Relaxed structures: Pt2S2SeTe

In Pt2S2SeTe, one Te atom in 6 (site 2 of 2) was replaced by Cl, As or Sb. All runs used one cell of 36 atoms, in which the atoms and the lattice relaxed.

Pt2S2SeTe (P3m1), relaxed in r2SCAN+D3(BJ):
{"group": "P3m1", "cell": {"a": 3.708, "c": 20.99}, "sites": [["Pt", "1c", "2/3", "1/3", 0.0052], ["Pt", "1c", "2/3", "1/3", 0.2396], ["Pt", "1c", "2/3", "1/3", 0.4716], ["Pt", "1c", "2/3", "1/3", 0.7836], ["S", "1a", 0, 0, 0.4141], ["S", "1a", 0, 0, 0.9507], ["S", "1b", "1/3", "2/3", 0.0596], ["S", "1b", "1/3", "2/3", 0.8411], ["Se", "1a", 0, 0, 0.1775], ["Se", "1b", "1/3", "2/3", 0.3015], ["Te", "1a", 0, 0, 0.7124], ["Te", "1b", "1/3", "2/3", 0.5431]]}

Pt2S2SeTe (P3m1), relaxed in rVV10:
{"group": "P3m1", "cell": {"a": 3.788, "c": 21.014}, "sites": [["Pt", "1c", "2/3", "1/3", 0.2187], ["Pt", "1c", "2/3", "1/3", 0.5258], ["Pt", "1c", "2/3", "1/3", 0.7605], ["Pt", "1c", "2/3", "1/3", 0.995], ["S", "1a", 0, 0, 0.0506], ["S", "1a", 0, 0, 0.5843], ["S", "1b", "1/3", "2/3", 0.1603], ["S", "1b", "1/3", "2/3", 0.9397], ["Se", "1a", 0, 0, 0.8238], ["Se", "1b", "1/3", "2/3", 0.6972], ["Te", "1a", 0, 0, 0.2912], ["Te", "1b", "1/3", "2/3", 0.453]]}

Pt2S2SeTe (P3m1), relaxed in r2SCAN+rVV10:
{"group": "P3m1", "cell": {"a": 3.71, "c": 21.109}, "sites": [["Pt", "1c", "2/3", "1/3", 0.2157], ["Pt", "1c", "2/3", "1/3", 0.5291], ["Pt", "1c", "2/3", "1/3", 0.7607], ["Pt", "1c", "2/3", "1/3", 0.9946], ["S", "1a", 0, 0, 0.0489], ["S", "1a", 0, 0, 0.5862], ["S", "1b", "1/3", "2/3", 0.1584], ["S", "1b", "1/3", "2/3", 0.9404], ["Se", "1a", 0, 0, 0.8225], ["Se", "1b", "1/3", "2/3", 0.699], ["Te", "1a", 0, 0, 0.2866], ["Te", "1b", "1/3", "2/3", 0.4578]]}

Pt2S2SeTe (P3m1), relaxed in HSE06+D3(BJ):
{"group": "P3m1", "cell": {"a": 3.684, "c": 19.512}, "sites": [["Pt", "1c", "2/3", "1/3", 0.0042], ["Pt", "1c", "2/3", "1/3", 0.2404], ["Pt", "1c", "2/3", "1/3", 0.4752], ["Pt", "1c", "2/3", "1/3", 0.7802], ["S", "1a", 0, 0, 0.4146], ["S", "1a", 0, 0, 0.9467], ["S", "1b", "1/3", "2/3", 0.0615], ["S", "1b", "1/3", "2/3", 0.8408], ["Se", "1a", 0, 0, 0.175], ["Se", "1b", "1/3", "2/3", 0.3057], ["Te", "1a", 0, 0, 0.705], ["Te", "1b", "1/3", "2/3", 0.5507]]}

Cl substituting for Te (site 2 of 2) in Pt2S2SeTe (P3m1), 1 in 6, relaxed in r2SCAN+D3(BJ):
{"group": "P31m", "cell": {"a": 6.399, "c": 20.877}, "sites": [["Cl", "1a", 0, 0, 0.4524], ["Pt", "3c", 0, 0.666, 0.2195], ["Pt", "3c", 0, 0.6662, 0.7595], ["Pt", "3c", 0, 0.6665, 0.9964], ["Pt", "3c", 0, 0.6675, 0.5257], ["S", "1a", 0, 0, 0.1616], ["S", "1a", 0, 0, 0.9412], ["S", "2b", "1/3", "2/3", 0.1616], ["S", "2b", "1/3", "2/3", 0.9415], ["S", "3c", 0, 0.3334, 0.0515], ["S", "3c", 0, 0.3372, 0.5807], ["Se", "1a", 0, 0, 0.6956], ["Se", "2b", "1/3", "2/3", 0.6973], ["Se", "3c", 0, 0.3335, 0.8222], ["Te", "2b", "1/3", "2/3", 0.4532], ["Te", "3c", 0, 0.3324, 0.2917]]}

Cl substituting for Te (site 2 of 2) in Pt2S2SeTe (P3m1), 1 in 6, relaxed in rVV10:
{"group": "P31m", "cell": {"a": 6.536, "c": 20.904}, "sites": [["Cl", "1a", 0, 0, 0.4466], ["Pt", "3c", 0, 0.6655, 0.2219], ["Pt", "3c", 0, 0.666, 0.7592], ["Pt", "3c", 0, 0.6664, 0.9966], ["Pt", "3c", 0, 0.6672, 0.5237], ["S", "1a", 0, 0, 0.1629], ["S", "1a", 0, 0, 0.9405], ["S", "2b", "1/3", "2/3", 0.163], ["S", "2b", "1/3", "2/3", 0.9407], ["S", "3c", 0, 0.3333, 0.0528], ["S", "3c", 0, 0.3347, 0.5797], ["Se", "1a", 0, 0, 0.6938], ["Se", "2b", "1/3", "2/3", 0.6956], ["Se", "3c", 0, 0.3331, 0.8232], ["Te", "2b", "1/3", "2/3", 0.4502], ["Te", "3c", 0, 0.332, 0.2953]]}

Cl substituting for Te (site 2 of 2) in Pt2S2SeTe (P3m1), 1 in 6, relaxed in r2SCAN+rVV10:
{"group": "P31m", "cell": {"a": 6.401, "c": 20.989}, "sites": [["Cl", "1a", 0, 0, 0.4534], ["Pt", "3c", 0, 0.666, 0.2191], ["Pt", "3c", 0, 0.6662, 0.7596], ["Pt", "3c", 0, 0.6665, 0.9964], ["Pt", "3c", 0, 0.6676, 0.5261], ["S", "1a", 0, 0, 0.1613], ["S", "1a", 0, 0, 0.9414], ["S", "2b", "1/3", "2/3", 0.1613], ["S", "2b", "1/3", "2/3", 0.9416], ["S", "3c", 0, 0.3334, 0.0514], ["S", "3c", 0, 0.3374, 0.581], ["Se", "1a", 0, 0, 0.6959], ["Se", "2b", "1/3", "2/3", 0.6975], ["Se", "3c", 0, 0.3335, 0.822], ["Te", "2b", "1/3", "2/3", 0.4539], ["Te", "3c", 0, 0.3324, 0.2909]]}

Cl substituting for Te (site 2 of 2) in Pt2S2SeTe (P3m1), 1 in 6, relaxed in HSE06+D3(BJ):
{"group": "P31m", "cell": {"a": 6.357, "c": 19.486}, "sites": [["Cl", "1a", 0, 0, 0.4486], ["Pt", "3c", 0, 0.6651, 0.2216], ["Pt", "3c", 0, 0.6662, 0.759], ["Pt", "3c", 0, 0.6665, 0.9965], ["Pt", "3c", 0, 0.6669, 0.5238], ["S", "1a", 0, 0, 0.1609], ["S", "1a", 0, 0, 0.9385], ["S", "2b", "1/3", "2/3", 0.1606], ["S", "2b", "1/3", "2/3", 0.9388], ["S", "3c", 0, 0.3333, 0.0544], ["S", "3c", 0, 0.3366, 0.5819], ["Se", "1a", 0, 0, 0.6914], ["Se", "2b", "1/3", "2/3", 0.6937], ["Se", "3c", 0, 0.3333, 0.8249], ["Te", "2b", "1/3", "2/3", 0.4477], ["Te", "3c", 0, 0.331, 0.2976]]}

As substituting for Te (site 2 of 2) in Pt2S2SeTe (P3m1), 1 in 6, relaxed in r2SCAN+D3(BJ):
{"group": "P31m", "cell": {"a": 6.418, "c": 20.627}, "sites": [["As", "1a", 0, 0, 0.4608], ["Pt", "3c", 0, 0.6663, 0.2217], ["Pt", "3c", 0, 0.6664, 0.7576], ["Pt", "3c", 0, 0.6666, 0.9959], ["Pt", "3c", 0, 0.6754, 0.5235], ["S", "1a", 0, 0, 0.163], ["S", "1a", 0, 0, 0.9405], ["S", "2b", "1/3", "2/3", 0.1629], ["S", "2b", "1/3", "2/3", 0.9405], ["S", "3c", 0, 0.3256, 0.582], ["S", "3c", 0, 0.3332, 0.0514], ["Se", "1a", 0, 0, 0.6946], ["Se", "2b", "1/3", "2/3", 0.6946], ["Se", "3c", 0, 0.3326, 0.8208], ["Te", "2b", "1/3", "2/3", 0.4523], ["Te", "3c", 0, 0.332, 0.2938]]}

As substituting for Te (site 2 of 2) in Pt2S2SeTe (P3m1), 1 in 6, relaxed in rVV10:
{"group": "P31m", "cell": {"a": 6.563, "c": 20.639}, "sites": [["As", "1a", 0, 0, 0.4557], ["Pt", "3c", 0, 0.666, 0.2248], ["Pt", "3c", 0, 0.6663, 0.7576], ["Pt", "3c", 0, 0.6666, 0.9967], ["Pt", "3c", 0, 0.6761, 0.5194], ["S", "1a", 0, 0, 0.1652], ["S", "1a", 0, 0, 0.9403], ["S", "2b", "1/3", "2/3", 0.165], ["S", "2b", "1/3", "2/3", 0.9404], ["S", "3c", 0, 0.3248, 0.5793], ["S", "3c", 0, 0.3331, 0.0532], ["Se", "1a", 0, 0, 0.6932], ["Se", "2b", "1/3", "2/3", 0.6932], ["Se", "3c", 0, 0.3324, 0.8221], ["Te", "2b", "1/3", "2/3", 0.4476], ["Te", "3c", 0, 0.3311, 0.298]]}

As substituting for Te (site 2 of 2) in Pt2S2SeTe (P3m1), 1 in 6, relaxed in r2SCAN+rVV10:
{"group": "P31m", "cell": {"a": 6.419, "c": 20.77}, "sites": [["As", "1a", 0, 0, 0.4621], ["Pt", "3c", 0, 0.6664, 0.2204], ["Pt", "3c", 0, 0.6664, 0.7579], ["Pt", "3c", 0, 0.6666, 0.9957], ["Pt", "3c", 0, 0.6754, 0.5247], ["S", "1a", 0, 0, 0.1621], ["S", "1a", 0, 0, 0.9405], ["S", "2b", "1/3", "2/3", 0.1621], ["S", "2b", "1/3", "2/3", 0.9405], ["S", "3c", 0, 0.3256, 0.5828], ["S", "3c", 0, 0.3332, 0.051], ["Se", "1a", 0, 0, 0.6952], ["Se", "2b", "1/3", "2/3", 0.6952], ["Se", "3c", 0, 0.3326, 0.8208], ["Te", "2b", "1/3", "2/3", 0.4536], ["Te", "3c", 0, 0.3321, 0.2923]]}

As substituting for Te (site 2 of 2) in Pt2S2SeTe (P3m1), 1 in 6, relaxed in HSE06+D3(BJ) (doubtful: it relaxed to a cell whose proportions differ from the given one's by over 8%):
{"group": "P31m", "cell": {"a": 6.401, "c": 18.845}, "sites": [["As", "1a", 0, 0, 0.4456], ["Pt", "3c", 0, 0.665, 0.231], ["Pt", "3c", 0, 0.6664, 0.7559], ["Pt", "3c", 0, 0.6666, 0.9988], ["Pt", "3c", 0, 0.6744, 0.5127], ["S", "1a", 0, 0, 0.1687], ["S", "1a", 0, 0, 0.9398], ["S", "2b", "1/3", "2/3", 0.1682], ["S", "2b", "1/3", "2/3", 0.9398], ["S", "3c", 0, 0.3283, 0.5755], ["S", "3c", 0, 0.3332, 0.0579], ["Se", "1a", 0, 0, 0.6887], ["Se", "2b", "1/3", "2/3", 0.6885], ["Se", "3c", 0, 0.3327, 0.8231], ["Te", "2b", "1/3", "2/3", 0.4388], ["Te", "3c", 0, 0.3293, 0.3072]]}

Sb substituting for Te (site 2 of 2) in Pt2S2SeTe (P3m1), 1 in 6, relaxed in r2SCAN+D3(BJ):
{"group": "P31m", "cell": {"a": 6.432, "c": 20.78}, "sites": [["Pt", "3c", 0, 0.6662, 0.7592], ["Pt", "3c", 0, 0.6666, 0.9946], ["Pt", "3c", 0, 0.6668, 0.2184], ["Pt", "3c", 0, 0.6705, 0.5279], ["S", "1a", 0, 0, 0.1602], ["S", "1a", 0, 0, 0.9397], ["S", "2b", "1/3", "2/3", 0.1604], ["S", "2b", "1/3", "2/3", 0.9398], ["S", "3c", 0, 0.3209, 0.5859], ["S", "3c", 0, 0.3333, 0.0495], ["Sb", "1a", 0, 0, 0.4551], ["Se", "1a", 0, 0, 0.6967], ["Se", "2b", "1/3", "2/3", 0.697], ["Se", "3c", 0, 0.3324, 0.8217], ["Te", "2b", "1/3", "2/3", 0.4567], ["Te", "3c", 0, 0.3335, 0.2898]]}

Sb substituting for Te (site 2 of 2) in Pt2S2SeTe (P3m1), 1 in 6, relaxed in rVV10:
{"group": "P31m", "cell": {"a": 6.574, "c": 20.823}, "sites": [["Pt", "3c", 0, 0.6661, 0.7592], ["Pt", "3c", 0, 0.6665, 0.9955], ["Pt", "3c", 0, 0.6668, 0.2211], ["Pt", "3c", 0, 0.6713, 0.5242], ["S", "1a", 0, 0, 0.1618], ["S", "1a", 0, 0, 0.9397], ["S", "2b", "1/3", "2/3", 0.1621], ["S", "2b", "1/3", "2/3", 0.9398], ["S", "3c", 0, 0.3204, 0.5835], ["S", "3c", 0, 0.3332, 0.0513], ["Sb", "1a", 0, 0, 0.4502], ["Se", "1a", 0, 0, 0.6953], ["Se", "2b", "1/3", "2/3", 0.6956], ["Se", "3c", 0, 0.3322, 0.8229], ["Te", "2b", "1/3", "2/3", 0.4523], ["Te", "3c", 0, 0.3334, 0.2935]]}

Sb substituting for Te (site 2 of 2) in Pt2S2SeTe (P3m1), 1 in 6, relaxed in r2SCAN+rVV10:
{"group": "P31m", "cell": {"a": 6.433, "c": 20.921}, "sites": [["Pt", "3c", 0, 0.6662, 0.7594], ["Pt", "3c", 0, 0.6666, 0.9945], ["Pt", "3c", 0, 0.6668, 0.2173], ["Pt", "3c", 0, 0.6706, 0.5289], ["S", "1a", 0, 0, 0.1594], ["S", "1a", 0, 0, 0.9398], ["S", "2b", "1/3", "2/3", 0.1596], ["S", "2b", "1/3", "2/3", 0.9399], ["S", "3c", 0, 0.321, 0.5866], ["S", "3c", 0, 0.3333, 0.0492], ["Sb", "1a", 0, 0, 0.4564], ["Se", "1a", 0, 0, 0.6972], ["Se", "2b", "1/3", "2/3", 0.6974], ["Se", "3c", 0, 0.3324, 0.8216], ["Te", "2b", "1/3", "2/3", 0.4579], ["Te", "3c", 0, 0.3335, 0.2885]]}

Sb substituting for Te (site 2 of 2) in Pt2S2SeTe (P3m1), 1 in 6, relaxed in HSE06+D3(BJ) (doubtful: it relaxed to a cell whose proportions differ from the given one's by over 8%):
{"group": "P31m", "cell": {"a": 6.421, "c": 18.897}, "sites": [["Pt", "3c", 0, 0.6662, 0.757], ["Pt", "3c", 0, 0.6665, 0.2289], ["Pt", "3c", 0, 0.6666, 0.9982], ["Pt", "3c", 0, 0.6682, 0.5157], ["S", "1a", 0, 0, 0.1663], ["S", "1a", 0, 0, 0.9395], ["S", "2b", "1/3", "2/3", 0.1668], ["S", "2b", "1/3", "2/3", 0.9396], ["S", "3c", 0, 0.3232, 0.5783], ["S", "3c", 0, 0.3331, 0.0568], ["Sb", "1a", 0, 0, 0.4393], ["Se", "1a", 0, 0, 0.6904], ["Se", "2b", "1/3", "2/3", 0.6901], ["Se", "3c", 0, 0.3324, 0.8237], ["Te", "2b", "1/3", "2/3", 0.4411], ["Te", "3c", 0, 0.3319, 0.3044]]}
